Relaxed structures: RuCoNiAl

One point defect at a time was put into RuCoNiAl: Al vacancy; Ni-on-Co antisite; Al-on-Ni antisite. The perfect cell has 32 atoms. Its lattice was held, and the atoms relaxed.

A neutral Al vacancy in RuCoNiAl (F-43m), 32-atom cell, spin-polarized, relaxed in PBEsol (VASP):
{"group": "F-43m", "cell": {"a": 11.489}, "sites": [["Al", "4b", 0, 0, 0.5], ["Al", "24g", 0.0068, 0.25, 0.75], ["Co", "16e", 0.1197, 0.1197, 0.1197], ["Co", "16e", 0.125, 0.125, 0.625], ["Ni", "4c", 0.25, 0.25, 0.25], ["Ni", "4d", 0.25, 0.25, 0.75], ["Ni", "24f", 0, 0, 0.2528], ["Ru", "16e", 0.1079, 0.1079, 0.8921], ["Ru", "16e", 0.1262, 0.1262, 0.3738]]}

A neutral Ni-on-Co antisite in RuCoNiAl (F-43m), 32-atom cell, spin-polarized, relaxed in PBEsol (VASP):
{"group": "F-43m", "cell": {"a": 11.489}, "sites": [["Al", "16e", 0.1251, 0.1251, 0.6251], ["Al", "16e", 0.1251, 0.1251, 0.1251], ["Co", "4c", 0.25, 0.25, 0.25], ["Co", "24f", 0, 0, 0.2501], ["Ni", "4d", 0.25, 0.25, 0.75], ["Ni", "16e", 0.1248, 0.1248, 0.8752], ["Ni", "16e", 0.1249, 0.1249, 0.3751], ["Ru", "4a", 0, 0, 0], ["Ru", "4b", 0, 0, 0.5], ["Ru", "24g", 0.0001, 0.25, 0.75]]}

A neutral Al-on-Ni antisite in RuCoNiAl (F-43m), 32-atom cell, spin-polarized, relaxed in PBEsol (VASP):
{"group": "F-43m", "cell": {"a": 11.489}, "sites": [["Al", "4a", 0, 0, 0], ["Al", "4b", 0, 0, 0.5], ["Al", "4d", 0.25, 0.25, 0.75], ["Al", "24g", 0.0008, 0.25, 0.25], ["Co", "16e", 0.1244, 0.1244, 0.6244], ["Co", "16e", 0.1256, 0.1256, 0.1256], ["Ni", "4c", 0.25, 0.25, 0.25], ["Ni", "24f", 0, 0, 0.2501], ["Ru", "16e", 0.1235, 0.1235, 0.8765], ["Ru", "16e", 0.1246, 0.1246, 0.3754]]}
